Au2Ag7 (P-31m)

The starting structure is a calculated one from the Alexandria database (agm005532510).

We optimised the atoms and lattice with plane-wave r2SCAN in our DFT code, keeping the symmetry. For comparison we relaxed it with PBEsol (our DFT code) and the machine-learned potential MACE-MPA-0.

Computing times, on virtual CPUs of a shared AMD EPYC server
Method | k-points | One run
r2SCAN (our DFT code) | 8×8×5 | 68 s on 1 CPU
PBEsol (our DFT code) | 8×8×5 | 40 s on 1 CPU
r2SCAN+D4 (VASP) | 8×8×5 | not given
MS-B86bl (VASP) | 8×8×5 | not given
HISS (our DFT code) | 8×8×5 | 44 s on 12 CPUs
HSE06 (our DFT code) | 8×8×5 | 41 s on 12 CPUs
MACE-MPA-0 | n/a | under 1 s on 1 CPU
One run is the wall time to compute the 9-atom cell from scratch, at fixed geometry with those k-points, plus any analysis of its bands, orbitals and charges, which differs between methods.

r2SCAN: This metal's shear constants change too much with the k-mesh or smearing to give. The density of states is a broadened average over interpolated bands, and can be 20% or more from the value at the Fermi level itself.

The crystal is trigonal (P-31m). Its primitive cell in fractional coordinates:
a, b, c = 5.024, 5.024, 7.131 Å; α, β, γ = 90°, 90°, 120°
Ag 0 0 0
Ag 0.3334 0 0.3349
Ag 0.6666 0 0.6651
Ag 0 0.3334 0.3349
Ag 0 0.6666 0.6651
Ag 0.6666 0.6666 0.3349
Ag 0.3334 0.3334 0.6651
Au 0.3333 0.6667 0
Au 0.6667 0.3333 0

Property | r2SCAN | PBEsol | MACE-MPA-0
Formation energy (eV/atom) | −0.042 | −0.032 | −0.030
Volume per atom (Å³) | 17.32 | 16.71 | 17.98
Bulk modulus (GPa) | 114 | 131 | 91
Density of states within 0.4 eV of E_F (states/eV per atom) | 0.24 | 0.25 | n/a

It has no band gap in r2SCAN. It has none in HISS or HSE06 either.

At 0 K, PBEsol finds no imaginary vibration at the zone centre.